Crystal record: RbTl3La2In2O8 (C2/m)

This crystal was modelled from K2LaYO4 (P2/m) by replacing K by Rb, then replacing Y by In, then replacing 75% of the Rb by Tl in an ordered pattern.

We optimised the atoms and lattice with plane-wave HSE06 in VASP, keeping the symmetry. For comparison we relaxed it with r2SCAN (VASP) and the machine-learned potential MACE-MPA-0.

Computing times, on virtual CPUs of a shared Intel Xeon server
Method | k-points | One run
HSE06 (VASP) | 2×2×2 | 10 min on 16 CPUs
r2SCAN (VASP) | 5×5×4 | 9.1 min on 12 CPUs
MACE-MPA-0 | n/a | under 1 s on 1 CPU
One run is the wall time to compute the 16-atom cell from scratch, at fixed geometry with those k-points, plus any analysis of its bands, orbitals and charges, which differs between methods. Semilocal runs correct the energies, forces and stresses of HSE06 (VASP) for a coarse k-mesh, and a single run's time leaves them out.

A machine-learned potential finds that this structure, once disturbed, distorts and gains at least 34 meV per atom. Spin-orbit coupling is left out of the properties listed below, though the crystal holds Tl. The HSE06 k-mesh is coarse, which can put its gap about 0.05 eV off.

Monoclinic, C2/m (No. 12), with a = 12.159 Å, b = 7.119 Å, c = 7.594 Å, β = 121.7°
O 8j (0.0350, 0.250, 0.323), 4i (0.2649, 0, 0.322), 4i (0.2361, 0, 0.679)
Tl 4e (1/4, 1/4, 0), 2b (0, 1/2, 0)
Rb 2a (0, 0, 0)
In 4f (1/4, 1/4, 1/2)
La 2d (0, 1/2, 1/2), 2c (0, 0, 1/2)

Band gap (eV): HSE06 gives 1.83, r2SCAN gives 1.31
Formation energy (eV/atom): HSE06 gives −1.772, r2SCAN gives −1.965, MACE-MPA-0 gives −1.872
Volume per atom (Å³): HSE06 gives 17.48, r2SCAN gives 17.46, MACE-MPA-0 gives 18.10
Bulk modulus (GPa): MACE-MPA-0 gives 77
Harmonic-mean hole mass (m_e): r2SCAN gives 1.15

In HSE06 the gap is indirect; the valence edge is mainly O p. PBEsol in the program VASP disagrees on the band gap, giving 0.76 eV.

At 0 K, MACE-MPA-0 finds it unstable, with imaginary vibration at the zone centre (down to 66i cm⁻¹).